Relaxed structures: Ru5Ni2Pt

In Ru5Ni2Pt at 6 GPa, every Ru atom was replaced by Fe, Cu or Ir. Each began in the structure of Ru5Ni2Pt, and the atoms and the lattice relaxed at 6 GPa within its symmetry.

Ru5Ni2Pt (Pm), at 6 GPa, relaxed in PBEsol (VASP):
{"group": "Pm", "cell": {"a": 4.564, "b": 4.196, "c": 5.278, "beta": 90.45}, "sites": [["Ni", "1a", 0.1695, 0, 0.2511], ["Ni", "1b", 0.3338, 0.5, 0.4967], ["Pt", "1a", 0.1685, 0, 0.7418], ["Ru", "1a", 0.6585, 0, 0.4897], ["Ru", "1a", 0.6668, 0, 0.0051], ["Ru", "1b", 0.3322, 0.5, 0.0151], ["Ru", "1b", 0.8244, 0.5, 0.7467], ["Ru", "1b", 0.8464, 0.5, 0.2538]]}

Fe5Ni2Pt (Pm), at 6 GPa, spin-polarized, relaxed in PBEsol (VASP):
{"group": "Pm", "cell": {"a": 4.416, "b": 4.135, "c": 4.957, "beta": 91.02}, "sites": [["Fe", "1a", 0.6482, 0, 0.4827], ["Fe", "1a", 0.6614, 0, 0.0062], ["Fe", "1b", 0.3447, 0.5, 0.009], ["Fe", "1b", 0.832, 0.5, 0.7607], ["Fe", "1b", 0.8491, 0.5, 0.2541], ["Ni", "1a", 0.1596, 0, 0.2478], ["Ni", "1b", 0.3452, 0.5, 0.4946], ["Pt", "1a", 0.1598, 0, 0.7449]]}

Cu5Ni2Pt (Pm), at 6 GPa, relaxed in PBEsol (VASP):
{"group": "Pm", "cell": {"a": 4.338, "b": 4.132, "c": 5.041, "beta": 90.07}, "sites": [["Cu", "1a", 0.6673, 0, 0.5102], ["Cu", "1a", 0.6711, 0, 0.9911], ["Cu", "1b", 0.3323, 0.5, 0.9909], ["Cu", "1b", 0.8214, 0.5, 0.2521], ["Cu", "1b", 0.8353, 0.5, 0.7486], ["Ni", "1a", 0.1721, 0, 0.7489], ["Ni", "1b", 0.3293, 0.5, 0.5064], ["Pt", "1a", 0.1712, 0, 0.2517]]}

Ir5Ni2Pt (Pm), at 6 GPa, relaxed in PBEsol (VASP):
{"group": "Pm", "cell": {"a": 4.58, "b": 4.326, "c": 5.322, "beta": 90.14}, "sites": [["Ir", "1a", 0.6602, 0, 0.4937], ["Ir", "1a", 0.6698, 0, 0.0034], ["Ir", "1b", 0.3325, 0.5, 0.0116], ["Ir", "1b", 0.8266, 0.5, 0.7481], ["Ir", "1b", 0.8416, 0.5, 0.253], ["Ni", "1a", 0.1672, 0, 0.2503], ["Ni", "1b", 0.3349, 0.5, 0.4968], ["Pt", "1a", 0.1672, 0, 0.7431]]}
